Relaxed structures from a DFT study of interstitial H in As2Te3 (C2/m)

They can include metastable forms and reference structures, such as a clean host or a free molecule. Learned potentials proposed many of the starting structures, and made any amorphous part.

A periodic cell (20 As and 30 Te atoms), relaxed in r2SCAN+rVV10:
50
Lattice="-0.8559 0 9.9521 7.3066 -10.0542 0.0239 7.3066 10.0542 0.0239" pbc="T T T"
Te 5.391 -6.03 0.371
Te 5.395 -2.01 0.362
Te 12.689 0.001 0.399
Te 5.396 2.013 0.364
Te 5.39 6.032 0.372
As 10.174 -4.024 1.436
As 2.873 -2.012 1.402
As 10.167 -0.002 1.439
As 2.873 2.01 1.402
As 10.175 4.026 1.435
Te 7.472 -8.043 2.739
Te 7.467 -4.023 2.746
Te 7.469 4.022 2.747
Te 7.472 8.042 2.739
Te 7.467 0.001 2.75
Te 3.652 -4.021 3.386
Te 10.953 -2.013 3.411
Te 3.646 0 3.386
Te 10.951 2.012 3.411
Te 3.649 4.019 3.386
As 8.477 -6.037 4.231
As 8.476 -2.014 4.232
As 1.167 -0.002 4.203
As 8.475 2.012 4.234
As 8.48 6.035 4.231
As 5.278 -6.036 5.769
As 5.281 -2.011 5.765
As 12.59 0.001 5.797
As 5.281 2.014 5.767
As 5.279 6.037 5.768
Te 10.108 -4.02 6.615
Te 2.806 -2.011 6.59
Te 10.111 0.001 6.614
Te 2.804 2.013 6.589
Te 10.106 4.021 6.614
Te 6.29 -0.001 7.249
Te 6.287 -8.042 7.261
Te 6.287 -4.021 7.253
Te 6.288 4.022 7.254
Te 6.285 8.042 7.261
As 3.582 -4.025 8.565
As 10.885 -2.01 8.599
As 3.591 0.002 8.56
As 10.886 2.01 8.598
As 3.583 4.025 8.565
Te 8.368 -6.031 9.63
Te 8.361 -2.013 9.636
Te 1.069 -0.001 9.602
Te 8.363 2.011 9.637
Te 8.366 6.03 9.627

A periodic cell (20 As, 1 H and 30 Te atoms, charge +1), relaxed in r2SCAN+rVV10:
51
Lattice="-0.8559 0 9.9521 7.3066 -10.0542 0.0239 7.3066 10.0542 0.0239" pbc="T T T"
Te 5.418 -6.026 0.359
Te 5.383 -2.022 0.409
Te 12.691 -0.017 0.379
Te 5.379 1.975 0.483
Te 5.4 6.036 0.451
As 2.79 -2.097 1.255
As 10.172 -0.035 1.418
As 2.804 2.01 1.378
As 10.151 -4.045 1.526
As 10.23 4.003 1.501
Te 7.301 -8.056 2.521
Te 7.302 7.963 2.532
Te 7.419 -4.003 2.699
Te 7.446 3.963 2.709
Te 7.448 -0.017 2.773
Te 3.554 -3.989 3.378
Te 10.914 -2.068 3.427
Te 3.385 -0.092 3.413
Te 10.961 2.006 3.428
Te 3.503 3.953 3.426
As 0.844 -0.067 4.011
As 8.296 -6.1 4.122
As 8.356 6.027 4.129
As 8.43 -2.03 4.25
As 8.465 1.996 4.236
H 3.237 0.988 4.988
As 5.357 -6.048 5.759
As 12.619 -0.016 5.792
As 5.501 -1.98 5.882
As 5.419 6.004 5.866
As 5.623 2.042 5.961
Te 2.985 -1.983 6.547
Te 10.222 -4.083 6.626
Te 10.123 -0.025 6.602
Te 3.083 2.065 6.57
Te 10.176 4.047 6.598
Te 6.338 -8.063 7.233
Te 6.371 -4.077 7.308
Te 6.335 8.064 7.291
Te 6.484 -0.017 7.485
Te 6.474 4.07 7.455
As 3.636 -4.032 8.475
As 10.86 -2.021 8.535
As 3.674 -0.032 8.6
As 10.915 2.018 8.609
As 3.68 4.075 8.714
Te 1.097 -0.001 9.493
Te 8.384 5.993 9.546
Te 8.395 -6.057 9.593
Te 8.365 -2.046 9.649
Te 8.396 1.998 9.654

A periodic cell (20 As, 1 H and 30 Te atoms, charge -1), relaxed in r2SCAN+rVV10:
51
Lattice="-0.8559 0 9.9521 7.3066 -10.0542 0.0239 7.3066 10.0542 0.0239" pbc="T T T"
Te 5.493 -6.073 0.306
Te 5.413 -1.933 0.323
Te 12.782 -0.065 0.425
Te 5.333 2.046 0.471
Te 5.371 6 0.477
As 10.115 -4.012 1.388
As 2.91 -1.951 1.396
As 10.242 -0.02 1.397
As 10.304 3.987 1.406
As 2.644 2.066 1.523
Te 7.244 -3.905 2.341
Te 7.411 0.134 2.552
Te 7.308 -8.265 2.652
Te 7.529 4.014 2.72
Te 7.482 7.889 2.736
Te 3.726 -4.036 3.359
Te 10.738 -2.057 3.432
Te 3.55 0.043 3.39
Te 10.989 1.93 3.391
Te 3.334 4.093 3.468
As 8.189 -1.998 3.977
As 1.021 -0.066 4.138
As 8.163 -5.535 4.225
As 8.485 1.994 4.168
As 8.557 5.977 4.235
H 8.509 -4.152 4.898
As 5.37 -6.029 5.737
As 5.348 -1.973 5.764
As 12.831 -0.079 5.841
As 5.482 2.047 5.832
As 5.556 5.987 5.933
Te 2.964 2.068 6.528
Te 10.373 -4.019 6.626
Te 2.869 -1.984 6.572
Te 10.318 -0.085 6.564
Te 10.208 3.97 6.618
Te 6.439 -8.045 7.227
Te 6.349 -3.989 7.237
Te 6.404 -0.001 7.28
Te 6.465 3.96 7.448
Te 6.5 8.033 7.418
As 3.632 -3.997 8.535
As 10.974 1.941 8.514
As 10.997 -2.043 8.617
As 3.592 0.135 8.567
As 3.627 4.01 8.636
Te 8.36 -6.024 9.549
Te 8.428 -2.025 9.5
Te 1.096 0.011 9.581
Te 8.483 1.981 9.587
Te 8.44 5.996 9.645

A periodic cell (20 As, 1 H and 30 Te atoms, atomic moments summing to 0.6 μB), relaxed in r2SCAN+rVV10:
51
Lattice="-0.8559 0 9.9521 7.3066 -10.0542 0.0239 7.3066 10.0542 0.0239" pbc="T T T"
Te 5.437 -2.009 0.337
Te 5.423 -6.039 0.388
Te 12.64 -0.042 0.43
Te 5.373 2.047 0.377
Te 5.34 6.022 0.393
As 10.12 -4.053 1.436
As 2.913 -1.978 1.353
As 2.854 1.979 1.394
As 10.116 -0.033 1.478
As 10.26 4.073 1.524
Te 7.446 -8.095 2.733
Te 7.409 -4.061 2.752
Te 7.435 0.001 2.772
Te 7.538 4.066 2.8
Te 7.504 8.016 2.763
Te 3.766 -4.04 3.403
Te 10.877 -2.032 3.419
Te 3.65 0.013 3.391
Te 10.965 1.983 3.441
Te 3.593 4.01 3.372
As 8.424 -6.079 4.227
As 8.399 -2.037 4.246
As 1.169 -0.023 4.213
As 8.488 2.022 4.251
As 8.57 6.075 4.287
As 5.117 -2.384 5.525
As 5.278 2.087 5.725
As 5.252 -6.176 5.793
As 12.59 -0.042 5.844
As 5.242 6.045 5.77
Te 10.064 -4.024 6.603
Te 2.794 -2.04 6.596
Te 10.099 -0.013 6.634
Te 2.802 2.008 6.587
Te 10.081 3.982 6.659
Te 6.347 0.026 7.085
Te 6.25 -4.117 7.165
Te 6.263 -8.119 7.338
Te 6.255 4.057 7.254
Te 6.265 8.005 7.306
H 7.127 1.069 8.308
As 3.694 0.01 8.532
As 3.528 4.023 8.549
As 3.592 -4.072 8.565
As 10.848 -2.023 8.634
As 10.828 1.971 8.655
Te 8.32 -6.05 9.615
Te 8.313 -2.001 9.638
Te 1.12 -0.036 9.567
Te 8.396 6.01 9.671
Te 8.333 2.09 9.752

A periodic cell (20 As, 1 H and 30 Te atoms, charge +1), relaxed in r2SCAN+rVV10:
51
Lattice="-0.8559 0 9.9521 7.3066 -10.0542 0.0239 7.3066 10.0542 0.0239" pbc="T T T"
Te 5.346 -1.998 0.31
Te 5.374 2.066 0.323
Te 5.311 -5.985 0.359
Te 12.729 0.012 0.395
Te 5.434 6.059 0.351
As 10.211 -3.961 1.389
As 2.852 -1.926 1.396
As 10.194 -0.019 1.396
As 2.829 2.134 1.371
As 10.062 3.995 1.421
Te 7.478 -7.93 2.699
Te 7.495 -3.986 2.684
Te 7.459 -0.106 2.652
Te 7.358 3.773 2.675
Te 7.553 8.157 2.964
Te 3.761 -4.007 3.308
Te 3.709 0.074 3.298
Te 10.976 -2.005 3.4
Te 10.906 1.991 3.385
Te 3.653 4.046 3.353
H 7.868 4.924 3.814
As 8.475 -5.959 4.214
As 8.486 -2.026 4.205
As 1.256 0.202 4.219
As 8.418 1.854 4.172
As 8.897 6.554 4.66
As 5.132 -2.008 5.638
As 5.223 -6.009 5.71
As 5.21 2.026 5.702
As 5.32 6.057 5.719
As 12.648 0.045 5.779
Te 2.589 -1.905 6.54
Te 10.15 -3.978 6.582
Te 10.169 0.018 6.601
Te 2.751 2.054 6.595
Te 10.055 3.991 6.594
Te 6.286 -7.98 7.232
Te 6.182 -3.961 7.164
Te 6.177 -0.054 7.151
Te 6.282 4.016 7.188
Te 6.322 8.06 7.24
As 3.576 4.122 8.49
As 3.477 -4.094 8.574
As 10.936 -1.964 8.577
As 10.898 2.015 8.583
As 3.587 0.145 8.673
Te 8.379 -5.945 9.583
Te 8.399 -2.007 9.578
Te 1.045 0.042 9.6
Te 8.369 1.96 9.587
Te 8.283 6.028 9.661

A periodic cell (20 As, 1 H and 30 Te atoms, charge +1), relaxed in r2SCAN+rVV10:
51
Lattice="-0.8559 0 9.9521 7.3066 -10.0542 0.0239 7.3066 10.0542 0.0239" pbc="T T T"
Te 5.484 -5.995 0.311
Te 12.789 -0.065 0.337
Te 5.39 -1.979 0.355
Te 5.387 5.981 0.354
Te 5.375 2 0.484
As 10.106 -4.045 1.438
As 2.803 -2.01 1.417
As 10.289 -0.057 1.424
As 10.292 4.053 1.423
As 2.843 2.002 1.467
Te 7.401 -8.054 2.664
Te 7.477 -3.952 2.679
Te 7.575 0.021 2.711
Te 7.58 3.98 2.71
Te 7.475 7.95 2.672
Te 3.707 -3.982 3.354
Te 11.008 -2.076 3.379
Te 3.566 0.027 3.417
Te 11.072 1.998 3.381
Te 3.566 3.982 3.414
As 8.498 -2.003 4.204
As 1.079 0.069 4.226
As 8.609 2 4.225
As 8.502 6.005 4.2
As 8.387 -6.127 4.252
H 5.874 2 4.767
As 5.285 -5.882 5.581
As 12.592 -0.173 5.609
As 5.356 -1.958 5.73
As 5.358 5.957 5.73
As 5.06 1.999 6.092
Te 1.656 1.997 6.512
Te 10.184 -4.098 6.587
Te 2.877 -1.961 6.57
Te 10.165 -0.027 6.585
Te 10.167 4.023 6.585
Te 6.245 -8.056 7.065
Te 6.348 -3.991 7.166
Te 6.432 0.021 7.209
Te 6.428 3.977 7.211
Te 6.347 7.987 7.169
As 3.602 -4.012 8.477
As 10.905 -2.047 8.501
As 3.628 -0.083 8.712
As 10.873 1.997 8.659
As 3.627 4.08 8.716
Te 8.4 -6.028 9.609
Te 8.427 -1.998 9.598
Te 1.097 -0.032 9.59
Te 8.421 1.996 9.649
Te 8.429 5.996 9.599

A periodic cell (20 As, 1 H and 30 Te atoms, atomic moments summing to 0.6 μB), relaxed in r2SCAN+rVV10:
51
Lattice="-0.8559 0 9.9521 7.3066 -10.0542 0.0239 7.3066 10.0542 0.0239" pbc="T T T"
Te 5.43 -6.059 0.381
Te 5.492 -2.004 0.394
Te 12.706 0.002 0.407
Te 5.43 2.05 0.369
Te 5.333 6.07 0.397
As 10.069 -3.975 1.398
As 2.953 -2.033 1.437
As 10.197 0.028 1.442
As 2.922 1.99 1.396
As 10.209 4.033 1.415
Te 7.247 -3.765 2.483
Te 7.483 -8.115 2.726
Te 7.412 0.134 2.659
Te 7.478 4.065 2.719
Te 7.511 8.045 2.717
Te 3.674 -4.024 3.419
Te 10.815 -1.989 3.424
Te 3.699 0.007 3.399
Te 10.945 2.028 3.425
Te 3.71 4.027 3.384
As 8.502 -6.072 4.064
As 8.274 -1.947 4.096
As 1.213 -0.027 4.207
As 8.451 2.051 4.209
As 8.49 6.048 4.231
H 8.859 -6.882 5.381
As 5.272 6.056 5.738
As 5.354 -6.03 5.776
As 5.316 -2.002 5.772
As 12.609 0.004 5.778
As 5.188 2.054 5.761
Te 10.1 -4.002 6.601
Te 2.848 -2.007 6.621
Te 10.125 0.014 6.601
Te 10.179 4.038 6.622
Te 2.761 1.956 6.699
Te 6.317 0.026 7.205
Te 6.268 4.058 7.217
Te 6.304 8.047 7.229
Te 6.32 -8.072 7.258
Te 6.345 -4.028 7.256
As 3.649 -4.051 8.57
As 10.906 -2.004 8.577
As 3.67 -0.005 8.597
As 10.903 1.993 8.569
As 3.568 4.075 8.575
Te 8.358 -6.039 9.629
Te 8.391 -1.952 9.593
Te 1.138 -0.016 9.618
Te 8.386 2.05 9.602
Te 8.43 6.046 9.631

A periodic cell (20 As, 1 H and 30 Te atoms, atomic moments summing to 0.6 μB), relaxed in r2SCAN+rVV10:
51
Lattice="-0.8559 0 9.9521 7.3066 -10.0542 0.0239 7.3066 10.0542 0.0239" pbc="T T T"
Te 5.458 -1.981 0.331
Te 5.446 -6 0.354
Te 12.669 0.01 0.405
Te 5.419 2.074 0.363
Te 5.412 6.063 0.394
As 10.199 -4.027 1.44
As 2.935 -1.922 1.354
As 10.133 -0.024 1.429
As 2.885 2.039 1.369
As 10.316 4.152 1.545
Te 7.496 -8.04 2.725
Te 7.449 -4.032 2.719
Te 7.464 0.032 2.748
Te 7.581 4.113 2.797
Te 7.538 8.064 2.775
Te 3.809 -3.987 3.402
Te 10.903 -1.992 3.404
Te 3.699 0.06 3.384
Te 11.005 2.01 3.413
Te 3.651 4.052 3.363
As 8.475 -6.025 4.211
As 8.422 -2.002 4.218
As 1.221 0.027 4.21
As 8.531 2.054 4.23
As 8.606 6.117 4.296
As 5.109 -2.236 5.522
As 5.235 -6.113 5.735
As 12.626 0.007 5.825
As 5.417 2.066 5.78
As 5.334 6.062 5.786
Te 10.15 -3.994 6.588
Te 2.765 -2 6.585
Te 10.137 0.005 6.616
Te 2.915 2.046 6.565
Te 10.072 4.02 6.635
Te 6.241 -4.051 7.103
Te 6.396 -0.021 7.148
Te 6.276 -8.044 7.296
Te 6.343 4.084 7.3
Te 6.317 8.056 7.305
H 7.354 1.04 8.396
As 3.604 -4.027 8.545
As 3.735 0.045 8.545
As 3.602 4.05 8.531
As 10.908 -1.99 8.616
As 10.84 2.006 8.612
Te 8.387 -6.01 9.587
Te 8.364 -1.993 9.613
Te 1.154 0.022 9.557
Te 8.328 2.125 9.721
Te 8.419 6.059 9.683

A periodic cell (20 As, 1 H and 30 Te atoms, charge -1), relaxed in r2SCAN+rVV10:
51
Lattice="-0.8559 0 9.9521 7.3066 -10.0542 0.0239 7.3066 10.0542 0.0239" pbc="T T T"
Te 5.379 -2.002 0.23
Te 5.373 2.032 0.236
Te 5.351 -5.987 0.282
Te 12.776 0.014 0.267
Te 5.351 6.019 0.286
As 10.066 -4.015 1.322
As 10.064 4.039 1.317
As 2.926 -1.896 1.535
As 10.264 0.013 1.529
As 2.918 1.922 1.534
Te 7.655 -8.071 2.943
Te 7.603 -3.961 2.876
Te 7.795 0.015 2.867
Te 7.603 3.99 2.87
Te 7.659 8.099 2.936
Te 4.238 0.017 3.045
Te 3.821 -4.018 3.311
Te 11.24 -2.007 3.297
Te 11.236 2.035 3.297
Te 3.818 4.043 3.314
As 8.686 -6.017 4.327
As 8.829 -2.031 4.349
As 8.826 2.06 4.346
As 8.69 6.042 4.321
As 1.415 0.01 4.557
H 0.049 0.009 5.328
As 4.928 -1.967 5.552
As 4.923 2 5.555
As 5.107 -6.005 5.673
As 12.385 0.012 5.736
As 5.107 6.032 5.674
Te 2.482 -1.986 6.548
Te 9.943 -3.993 6.571
Te 2.477 2.017 6.557
Te 9.942 4.019 6.57
Te 9.92 0.016 6.659
Te 6.137 -3.931 7.039
Te 6.077 0.018 6.978
Te 6.135 3.96 7.042
Te 6.127 -7.999 7.183
Te 6.13 8.025 7.182
As 3.484 0.013 8.538
As 3.535 -4.017 8.608
As 10.829 -1.978 8.582
As 10.829 2.004 8.578
As 3.532 4.043 8.614
Te 8.299 -5.996 9.637
Te 8.302 6.024 9.634
Te 8.316 -1.949 9.675
Te 1.026 0.012 9.687
Te 8.315 1.975 9.671

A periodic cell (20 As, 1 H and 30 Te atoms, charge -1), relaxed in r2SCAN+rVV10:
51
Lattice="-0.8559 0 9.9521 7.3066 -10.0542 0.0239 7.3066 10.0542 0.0239" pbc="T T T"
Te 5.277 -6.072 0.431
Te 5.324 -2.044 0.383
Te 5.356 2.026 0.423
Te 5.394 6.035 0.48
Te 12.627 -0.028 0.553
As 10.121 -4.046 1.387
As 10.058 -0.042 1.432
As 2.859 2.134 1.431
As 2.826 -1.983 1.456
As 10.103 3.951 1.541
Te 7.266 -4.089 2.547
Te 7.236 -0.009 2.596
Te 7.329 -8.057 2.705
Te 7.321 4.021 2.808
Te 7.404 8.059 2.772
Te 3.552 -4.07 3.411
Te 10.651 -2.022 3.436
Te 3.557 0.027 3.433
Te 10.742 1.913 3.485
Te 3.454 4.067 3.479
As 8.16 -2.067 4.081
As 8.234 -6.01 4.17
As 1.07 0.036 4.215
As 8.226 1.922 4.208
As 8.389 6.034 4.291
H 12.549 -2.151 5.138
As 5.263 -6.053 5.848
As 5.215 -2.066 5.792
As 5.593 6.521 5.793
As 5.459 1.948 5.878
As 12.865 0.001 6.062
Te 10.424 -3.966 6.56
Te 2.742 -2.024 6.644
Te 10.316 -0.054 6.618
Te 2.921 2.047 6.61
Te 10.069 3.939 6.665
Te 6.23 -4.04 7.298
Te 6.296 -0.159 7.296
Te 6.465 3.814 7.383
Te 6.341 -7.924 7.455
Te 6.512 8.15 7.675
As 3.806 4.073 8.478
As 3.456 -4.054 8.611
As 3.554 0.063 8.604
As 10.817 1.975 8.645
As 10.942 -2.011 8.662
Te 8.427 -6.009 9.548
Te 8.377 -2.06 9.547
Te 8.282 1.945 9.632
Te 1.047 0.073 9.669
Te 8.278 5.991 9.718

A periodic cell (40 As, 1 H and 60 Te atoms, charge +1), relaxed in r2SCAN+rVV10:
101
Lattice="-14.6132 0 -0.0479 -6.4507 10.0542 -9.9761 -6.4507 -10.0542 -9.9761" pbc="T T T"
Te -14.841 0.01 -19.647
As -17.374 0.03 -18.564
Te -12.741 -2.095 -17.205
Te -12.736 2.028 -17.205
Te -19.997 0.013 -17.1
Te -16.456 -1.997 -16.618
Te -23.893 -0.029 -16.605
Te -16.449 2.008 -16.614
As -11.842 -0.085 -15.764
As -11.563 -4.037 -15.582
As -18.899 -1.985 -15.586
As -18.902 2.017 -15.607
As -11.591 3.986 -15.614
H -24.282 1.003 -15.019
As -15.096 -4.02 -14.373
As -22.376 -1.978 -14.355
As -15.065 -0.008 -14.363
As -15.068 3.994 -14.385
As -22.126 2.093 -14.205
Te -10.265 -5.998 -13.353
Te -17.518 0.002 -13.355
Te -10.073 2.038 -13.364
Te -17.511 4.007 -13.352
Te -17.543 -4.015 -13.347
Te -10.214 -1.968 -13.303
Te -10.233 6 -13.329
Te -14.021 -6.034 -12.873
Te -21.329 -4.012 -12.885
Te -13.997 -2.021 -12.856
Te -13.97 1.995 -12.871
Te -14.004 6.017 -12.878
Te -21.235 -0.02 -12.762
Te -21.228 4.105 -12.765
As -16.575 5.989 -11.456
As -9.336 -8.016 -11.392
As -16.621 -6.031 -11.43
As -9.34 -3.988 -11.407
As -16.615 -2.025 -11.408
As -16.593 1.981 -11.407
As -9.379 8.06 -11.419
As -9.296 -0.014 -11.346
As -9.264 4.084 -11.259
Te -19.166 -6.022 -10.36
Te -19.136 5.989 -10.374
Te -11.879 -8.027 -10.322
Te -11.867 -4.003 -10.315
Te -19.145 -2.024 -10.325
Te -11.835 0.012 -10.307
Te -19.126 2 -10.325
Te -11.829 4.015 -10.304
Te -11.897 8.051 -10.315
Te -15.683 -8.059 -9.687
Te -8.371 -6.023 -9.673
Te -15.651 -4.039 -9.678
Te -15.637 -0.016 -9.674
Te -15.62 4.015 -9.679
Te -15.689 8.05 -9.69
Te -8.35 -2.023 -9.634
Te -8.329 2.022 -9.591
Te -8.38 6.075 -9.622
As -18.254 7.977 -8.739
As -18.222 -8.029 -8.649
As -10.901 -6.018 -8.587
As -18.177 -4.057 -8.587
As -10.894 -2.014 -8.565
As -18.182 -0.029 -8.605
As -18.137 4.003 -8.575
As -10.883 2.017 -8.548
As -10.94 6.075 -8.541
Te -13.518 -6.023 -7.136
Te -6.189 -4.034 -7.106
Te -13.496 -2.009 -7.121
Te -6.167 -0.022 -7.088
Te -13.49 2.012 -7.115
Te -6.172 4.013 -7.109
Te -13.513 6.047 -7.118
Te -17.303 -6.077 -6.691
Te -17.256 2.009 -6.651
Te -17.285 6.063 -6.667
Te -9.972 -4.029 -6.647
Te -17.252 -2.046 -6.643
Te -9.964 -0.005 -6.625
Te -9.985 4.043 -6.623
As -12.419 -4.023 -5.621
As -5.083 -2.034 -5.569
As -12.409 -0.001 -5.597
As -5.093 2.005 -5.587
As -12.423 4.027 -5.594
As -15.955 -4.008 -4.415
As -8.642 -2.016 -4.426
As -15.973 0.004 -4.433
As -8.658 2.012 -4.423
As -15.982 4.042 -4.449
Te -11.08 -2.032 -3.397
Te -3.809 0 -3.369
Te -11.103 2.015 -3.394
Te -14.895 -2.004 -2.912
Te -7.575 -0.001 -2.906
Te -14.899 2.03 -2.932
As -10.181 -0.007 -1.472
Te -12.736 -0.013 -0.43

A periodic cell (40 As and 60 Te atoms), relaxed in r2SCAN+rVV10:
100
Lattice="-14.6132 0 -0.0479 -6.4507 10.0542 -9.9761 -6.4507 -10.0542 -9.9761" pbc="T T T"
Te -14.805 0 -19.638
As -17.34 0 -18.557
Te -12.645 -2.008 -17.072
Te -19.951 0.003 -17.097
Te -12.644 2.014 -17.072
Te -16.422 -2.011 -16.614
Te -23.729 0 -16.637
Te -16.422 2.011 -16.614
As -11.558 -4.019 -15.566
As -18.864 -2.008 -15.59
As -11.558 0.003 -15.565
As -18.865 2.013 -15.59
As -11.557 4.024 -15.565
As -15.101 -4.024 -14.386
As -22.408 -2.013 -14.41
As -15.101 -0.003 -14.386
As -22.407 2.008 -14.41
As -15.101 4.019 -14.386
Te -17.543 -4.021 -13.362
Te -17.543 0 -13.362
Te -17.543 4.022 -13.362
Te -10.237 -6.032 -13.338
Te -10.237 -2.011 -13.338
Te -10.236 2.011 -13.338
Te -10.237 6.033 -13.338
Te -14.014 -6.035 -12.88
Te -21.32 -4.024 -12.904
Te -14.013 -2.014 -12.879
Te -21.32 -0.003 -12.904
Te -14.014 2.008 -12.88
Te -21.32 4.019 -12.904
Te -14.014 6.03 -12.88
As -9.319 -8.044 -11.396
As -16.625 -6.033 -11.42
As -9.319 -4.022 -11.396
As -16.625 -2.011 -11.42
As -9.319 0 -11.396
As -16.625 2.01 -11.42
As -9.318 4.021 -11.396
As -16.626 6.032 -11.42
As -9.319 8.043 -11.396
Te -11.854 -8.043 -10.315
Te -19.16 -6.033 -10.339
Te -11.853 -4.022 -10.315
Te -19.16 -2.011 -10.339
Te -11.853 0 -10.315
Te -19.16 2.01 -10.339
Te -11.853 4.021 -10.315
Te -19.16 6.032 -10.339
Te -11.854 8.042 -10.315
Te -15.661 -8.043 -9.686
Te -8.355 -6.032 -9.661
Te -15.661 -4.021 -9.686
Te -8.354 -2.01 -9.662
Te -15.661 0 -9.686
Te -8.355 2.011 -9.662
Te -15.661 4.022 -9.686
Te -8.355 6.033 -9.662
Te -15.661 8.043 -9.686
As -18.195 -8.043 -8.604
As -10.889 -6.032 -8.58
As -18.196 -4.021 -8.604
As -10.889 -2.01 -8.58
As -18.196 0 -8.604
As -10.889 2.011 -8.58
As -18.196 4.022 -8.604
As -10.889 6.033 -8.58
As -18.195 8.044 -8.604
Te -13.501 -6.03 -7.12
Te -6.194 -4.02 -7.096
Te -13.501 -2.008 -7.12
Te -6.194 0.003 -7.096
Te -13.501 2.014 -7.12
Te -6.194 4.024 -7.096
Te -13.501 6.036 -7.12
Te -17.278 -6.033 -6.661
Te -17.278 -2.011 -6.662
Te -17.278 2.01 -6.662
Te -17.278 6.032 -6.662
Te -9.971 -4.022 -6.638
Te -9.971 0 -6.638
Te -9.971 4.022 -6.638
As -12.414 -4.019 -5.614
As -5.107 -2.008 -5.59
As -12.414 0.003 -5.614
As -5.107 2.013 -5.59
As -12.413 4.024 -5.614
As -15.957 -4.024 -4.434
As -8.65 -2.014 -4.411
As -15.957 -0.003 -4.434
As -8.65 2.008 -4.411
As -15.957 4.019 -4.434
Te -11.093 -2.011 -3.386
Te -3.786 0 -3.362
Te -11.093 2.011 -3.386
Te -14.869 -2.014 -2.927
Te -7.564 -0.003 -2.904
Te -14.869 2.008 -2.927
As -10.175 -0.001 -1.443
Te -12.71 0 -0.362

A periodic cell (40 As, 1 H and 60 Te atoms, charge -1), relaxed in r2SCAN+rVV10:
101
Lattice="-14.6132 0 -0.0479 -6.4507 10.0542 -9.9761 -6.4507 -10.0542 -9.9761" pbc="T T T"
Te -14.78 0.066 -19.583
As -17.32 0.007 -18.543
Te -12.769 1.774 -17.232
Te -12.634 -2.094 -17.066
Te -19.947 0.002 -17.073
Te -16.399 -1.992 -16.579
Te -23.795 0.047 -16.618
Te -16.435 2.035 -16.593
As -11.678 -0.002 -15.627
As -18.886 2.028 -15.584
As -11.537 -4.058 -15.548
As -18.836 -2.005 -15.543
As -15.113 -4.046 -14.373
As -22.47 -1.994 -14.436
As -15.084 0.002 -14.39
As -22.431 2.048 -14.388
As -15.099 4.022 -14.411
Te -17.561 -4.022 -13.368
Te -17.524 0.018 -13.356
Te -10.267 -6.067 -13.347
Te -10.275 -1.989 -13.339
Te -10.25 2.114 -13.315
Te -17.522 4.031 -13.344
Te -10.103 6.083 -13.054
Te -21.363 -4.01 -12.918
Te -14.016 -2.022 -12.879
Te -21.369 0.039 -12.922
Te -13.998 2.025 -12.892
Te -13.99 6.035 -12.895
Te -14.024 -6.045 -12.846
Te -21.281 4.002 -12.835
As -16.638 -2.015 -11.455
As -9.379 0.081 -11.455
As -9.361 -8.105 -11.395
As -16.657 -6.105 -11.355
As -9.345 -4.005 -11.405
As -16.582 2.024 -11.421
As -16.594 6.051 -11.425
As -9.259 4.061 -11.315
As -9.237 8.041 -11.28
Te -19.229 -6.059 -10.379
Te -19.178 -1.96 -10.427
Te -11.882 -8.068 -10.307
Te -11.89 -4.017 -10.313
Te -11.888 0.038 -10.314
Te -19.132 2.038 -10.349
Te -11.816 4.042 -10.272
Te -19.122 6.02 -10.323
Te -11.813 8.018 -10.281
Te -8.391 -6.037 -9.677
Te -15.706 -4.034 -9.665
Te -8.404 -1.973 -9.722
Te -15.656 -0.022 -9.685
Te -15.619 4.022 -9.678
Te -15.641 8.056 -9.652
Te -15.711 -8.034 -9.624
Te -8.332 1.954 -9.626
Te -8.287 6.033 -9.542
As -18.236 -4.001 -8.67
As -10.914 -6.023 -8.585
As -10.913 -1.992 -8.6
As -18.191 -0.002 -8.644
As -10.86 2.008 -8.569
As -18.15 4.008 -8.607
As -18.185 8.054 -8.59
As -18.415 -8.023 -8.523
As -10.857 6.032 -8.522
Te -6.402 -3.876 -7.485
Te -6.245 0.119 -7.206
Te -13.544 -6.024 -7.096
Te -13.54 -2.01 -7.105
Te -13.499 2.011 -7.113
Te -6.165 3.995 -7.079
Te -13.467 6.038 -7.096
Te -17.54 -5.952 -6.655
Te -17.43 -2.049 -6.681
Te -10.003 -4.017 -6.636
Te -9.988 -0.023 -6.618
Te -17.254 1.966 -6.645
Te -9.959 3.999 -6.597
Te -17.246 6.029 -6.637
As -5.347 -1.989 -5.844
As -5.397 -5.575 -5.715
As -12.436 -4.01 -5.599
As -12.434 -0.009 -5.609
As -5.085 2.005 -5.577
As -12.408 4.01 -5.59
H -4.908 -4.242 -5.09
As -8.631 -2.001 -4.405
As -15.942 -0.024 -4.386
As -8.642 1.991 -4.369
As -15.995 4.007 -4.442
As -15.915 -4.009 -4.285
Te -11.07 -2.015 -3.375
Te -11.094 1.986 -3.358
Te -3.777 -0.089 -3.336
Te -7.537 -0.013 -2.885
Te -14.891 1.989 -2.92
Te -14.801 -1.977 -2.832
As -10.173 0.024 -1.376
Te -12.715 -0.04 -0.38
